Tetragonal BaCdAu2Ga from first principles

BaCdAu2Ga was built from BaMgAu2Ga (I-4m2) by replacing Mg by Cd.

r2SCAN: meta-GGA DFT (our DFT code), gave the structure
HSE06: hybrid DFT (our DFT code), relaxed for itself

Computing times, on virtual CPUs of a shared AMD EPYC server
Method | k-points | One run
r2SCAN (our DFT code) | 9×9×9 | 91 s on 1 CPU
MS-PBEl (VASP) | 9×9×9 | not given
r2SCAN+D3(BJ)-ATM+SOC (our DFT code) | 9×9×9 | 2 min on 2 CPUs
HSE06 (our DFT code) | 7×7×7 | 1.9 min on 6 CPUs
HSE12 (our DFT code) | 7×7×7 | 97 s on 6 CPUs
One run is the wall time to compute the 5-atom cell from scratch, at fixed geometry with those k-points, plus any analysis of its bands, orbitals and charges, which differs between methods.

The plasma energy is the unscreened one, from the bands' slopes on the Fermi surface, which was sampled on a fine grid of its own, and not on the k-mesh. It is not the plasmon's energy, which is shifted by transitions between bands. Among metals that have been measured, Drude fits to optical data mostly come within 10% of such values for simple and noble metals. They are up to about 40% lower for transition metals and their compounds, and lower still for strongly correlated ones. The mean over directions is a root mean square, and can be far from the value in any one direction: here the values in the basal plane and along c differ by a factor of up to 1.5. Spin-orbit coupling can matter with Au: in tests on metals with 5d elements, it lowered the plasma energy by 5% typically and 17% at most. The resistivity is only the part that phonons cause in a perfect, ordered crystal, by the Boltzmann equation with harmonic phonons and no thermal expansion. In tests, half of 74 compounds measured 1.1 to 2 times r2SCAN's value, or 1.2 to 2.1 times PBEsol's, in part from their defects. A quarter measured more, carbides often several times as much, and a few about a third less than was computed. Spin-orbit coupling is left out, and can matter with Au: in tests with Ta, W, Re, Ir and Pt, leaving it out put the resistivity 4 to 36% low. The mean over directions is the inverse of the mean conductivity, and is near a polycrystal's value. HSE06 tends to make a metal's bands too wide and its moments too large, so a GGA is often nearer to measurement.

data_BaCdAu2Ga
_symmetry_space_group_name_H-M 'I-4m2'
_symmetry_Int_Tables_number 119
_cell_length_a 4.563
_cell_length_b 4.563
_cell_length_c 11.826
_cell_angle_alpha 90
_cell_angle_beta 90
_cell_angle_gamma 90
loop_
_atom_site_label
_atom_site_fract_x
_atom_site_fract_y
_atom_site_fract_z
Cd1 0 0.5 0.25
Ga1 0.5 0 0.25
Ba1 0 0 0
Au1 0 0 0.3797

At 0 K, r2SCAN finds no imaginary vibration in a supercell of 135 atoms.

Formation energy (eV/atom): r2SCAN gives −0.564, HSE06 gives −0.505
Volume per atom (Å³): r2SCAN gives 24.62, HSE06 gives 24.99
Resistivity from phonons at 300 K (mean over directions), in μΩ cm: r2SCAN gives 34.5
Drude plasma energy (mean over directions), in eV: r2SCAN gives 4.79

It has no band gap in r2SCAN. It has none in HSE06 or HSE12 either.